PdAg2O (Cmcm)

PdAg2O was modelled from PdAg2S (Cmcm) by replacing S by O.

How was it computed?
r2SCAN: meta-GGA DFT (VASP), gave the structure
HSE06: hybrid DFT (VASP), at the r2SCAN geometry
PBEsol: plane-wave DFT (VASP), relaxed for itself
MACE-MPA-0: machine-learned potential, relaxed for itself

Computing times, on virtual CPUs of a shared Intel Xeon server
Method | k-points | One run
r2SCAN (VASP) | 10×10×8 | not given
PBEsol (VASP) | 10×10×8 | not given
HSE06 (VASP) | 8×8×6 | not given
MACE-MPA-0 | n/a | under 1 s on 1 CPU
PBEsol+DMFT (w2dynamics) | 8×8×6 | 7.8 min on 8 CPUs
One run is the wall time to compute the 8-atom cell from scratch, at fixed geometry with those k-points, plus any analysis of its bands, orbitals and charges, which differs between methods. HSE06 (VASP) takes its exact exchange from every second k-point along each axis. DMFT's k-points and times are for primitive cells, which can have fewer atoms, and one run covers its bands and all the iterations of its loop.

HSE06 tends to make a metal's bands too wide and its moments too large, so a GGA is often nearer to measurement. The density of states is a broadened average over interpolated bands, and can be 20% or more from the value at the Fermi level itself.

Where are the atoms?
data_PdAg2O
_symmetry_space_group_name_H-M 'Cmcm'
_symmetry_Int_Tables_number 63
_cell_length_a 7.93
_cell_length_b 5.376
_cell_length_c 5.572
_cell_angle_alpha 90
_cell_angle_beta 90
_cell_angle_gamma 90
loop_
_atom_site_label
_atom_site_fract_x
_atom_site_fract_y
_atom_site_fract_z
O1 0 0.7269 0.25
Pd1 0 0 0
Ag1 0.1853 0.3706 0.25

What is known of its stability?
At 0 K, MACE-MPA-0 finds no imaginary vibration in a supercell of 64 atoms.

What does the calculation predict?
Method | Formation energy (eV/atom) | Volume per atom (Å³) | Bulk modulus (GPa) | Density of states at E_F (states/eV per atom)
r2SCAN | −0.179 | 14.85 | n/a | 0.22
HSE06 | n/a | n/a | n/a | 0.15
PBEsol | −0.114 | 14.32 | n/a | 0.25
MACE-MPA-0 | −0.185 | 15.46 | 79 | n/a

It has no band gap in r2SCAN. It has none in HSE06 either. Dynamical mean-field theory (PBEsol+DMFT in w2dynamics; U = 5.2 eV and J = 0.7 eV on Pd d; a static U of 8 eV on O p) describes the paramagnet at 600 K. Such results depend on U and J, and some true Mott insulators stay metals. The paramagnet is a Fermi liquid. It has a mass enhancement of 1.1 and no large unscreened d moment.